Relaxed structures: TlGaSeTe

Superlattices of TlGaSeTe and TlAlSeTe were built with (0001) interfaces. Each has n planes of Ga and then n of Al, and n was varied. Indices refer to the conventional cell of the ordered crystal (R3m). Each stands free: its atoms and lattice relaxed, so the two kinds of layer share one in-plane lattice. The two pure crystals are given unstrained, in the same structure.

TlGaSeTe (R3m), relaxed in PBE+D3(BJ) (Quantum ESPRESSO):
{"group": "R3m", "cell": {"a": 4.096, "c": 24.753}, "sites": [["Ga", "3a", 0, 0, 0.0035], ["Se", "3a", 0, 0, 0.3777], ["Te", "3a", 0, 0, 0.1644], ["Tl", "3a", 0, 0, 0.8967]]}

Tl2AlGaSe2Te2 (R3m), 2 + 2 superlattice, relaxed in PBE+D3(BJ) (Quantum ESPRESSO):
{"group": "R3m", "cell": {"a": 4.067, "c": 99.783}, "sites": [["Al", "3a", 0, 0, 0.4989], ["Al", "3a", 0, 0, 0.7491], ["Ga", "3a", 0, 0, 0.2493], ["Ga", "3a", 0, 0, 0.9994], ["Se", "3a", 0, 0, 0.1559], ["Se", "3a", 0, 0, 0.4061], ["Se", "3a", 0, 0, 0.6558], ["Se", "3a", 0, 0, 0.9056], ["Te", "3a", 0, 0, 0.2085], ["Te", "3a", 0, 0, 0.4587], ["Te", "3a", 0, 0, 0.7091], ["Te", "3a", 0, 0, 0.9589], ["Tl", "3a", 0, 0, 0.0259], ["Tl", "3a", 0, 0, 0.2757], ["Tl", "3a", 0, 0, 0.5253], ["Tl", "3a", 0, 0, 0.7755]]}
